Relaxed structures: In2Ga2Se3Te

In In2Ga2Se3Te, one In atom in 8 (site 1 of 2) was replaced by Mn, Hg or Pb. All runs used one cell of 32 atoms, in which the atoms and the lattice relaxed.

In2Ga2Se3Te (P3m1), relaxed in PBE+D3(BJ) (GPAW):
{"group": "P3m1", "cell": {"a": 3.972, "c": 16.64}, "sites": [["Ga", "1a", 0, 0, 0.1697], ["Ga", "1c", "2/3", "1/3", 0.8267], ["In", "1a", 0, 0, 0.327], ["In", "1c", "2/3", "1/3", 0.67], ["Se", "1a", 0, 0, 0.5909], ["Se", "1c", "2/3", "1/3", 0.1032], ["Se", "1c", "2/3", "1/3", 0.4056], ["Te", "1a", 0, 0, 0.9068]]}

Mn substituting for In (site 1 of 2) in In2Ga2Se3Te (P3m1), 1 in 8, spin-polarized, relaxed in PBE+D3(BJ) (GPAW):
{"group": "P3m1", "cell": {"a": 7.954, "c": 16.366}, "sites": [["Ga", "1a", 0, 0, 0.8156], ["Ga", "1b", "1/3", "2/3", 0.1719], ["Ga", "3d", 0.3339, 0.1669, 0.1722], ["Ga", "3d", 0.5004, 0.0009, 0.8331], ["In", "1b", "1/3", "2/3", 0.3319], ["In", "3d", 0.0032, 0.5016, 0.6738], ["In", "3d", 0.3344, 0.1672, 0.3315], ["Mn", "1a", 0, 0, 0.6585], ["Se", "1a", 0, 0, 0.4103], ["Se", "1b", "1/3", "2/3", 0.5927], ["Se", "1b", "1/3", "2/3", 0.9002], ["Se", "3d", 0.3262, 0.1631, 0.6], ["Se", "3d", 0.327, 0.1635, 0.8955], ["Se", "3d", 0.5001, 0.0003, 0.412], ["Te", "1a", 0, 0, 0.0916], ["Te", "3d", 0.5001, 0.0002, 0.0908]]}

Hg substituting for In (site 1 of 2) in In2Ga2Se3Te (P3m1), 1 in 8, spin-polarized, relaxed in PBE+D3(BJ) (GPAW):
{"group": "P3m1", "cell": {"a": 7.979, "c": 16.345}, "sites": [["Ga", "1a", 0, 0, 0.8345], ["Ga", "1b", "1/3", "2/3", 0.1718], ["Ga", "3d", 0.3337, 0.1669, 0.1718], ["Ga", "3d", 0.5016, 0.0033, 0.8297], ["Hg", "1a", 0, 0, 0.6814], ["In", "1b", "1/3", "2/3", 0.3318], ["In", "3d", 0.3333, 0.1667, 0.3316], ["In", "3d", 0.5042, 0.0084, 0.6684], ["Se", "1a", 0, 0, 0.4107], ["Se", "1b", "1/3", "2/3", 0.5967], ["Se", "1b", "1/3", "2/3", 0.895], ["Se", "3d", 0.3305, 0.1652, 0.5922], ["Se", "3d", 0.3366, 0.1683, 0.9001], ["Se", "3d", 0.5001, 0.0002, 0.4108], ["Te", "1a", 0, 0, 0.0915], ["Te", "3d", 0.0001, 0.5001, 0.0911]]}

Pb substituting for In (site 1 of 2) in In2Ga2Se3Te (P3m1), 1 in 8, spin-polarized, relaxed in PBE+D3(BJ) (GPAW):
{"group": "P3m1", "cell": {"a": 7.998, "c": 16.598}, "sites": [["Ga", "1a", 0, 0, 0.8493], ["Ga", "1b", "1/3", "2/3", 0.1724], ["Ga", "3d", 0, 0.5, 0.8302], ["Ga", "3d", 0.3345, 0.1673, 0.1722], ["In", "1b", "1/3", "2/3", 0.3298], ["In", "3d", 0.3337, 0.1669, 0.3297], ["In", "3d", 0.5009, 0.0018, 0.6716], ["Pb", "1a", 0, 0, 0.6756], ["Se", "1a", 0, 0, 0.4079], ["Se", "1b", "1/3", "2/3", 0.5947], ["Se", "1b", "1/3", "2/3", 0.895], ["Se", "3d", 0, 0.5, 0.4083], ["Se", "3d", 0.3424, 0.1712, 0.5896], ["Se", "3d", 0.3474, 0.1737, 0.9], ["Te", "1a", 0, 0, 0.0933], ["Te", "3d", 0.0004, 0.5002, 0.0924]]}
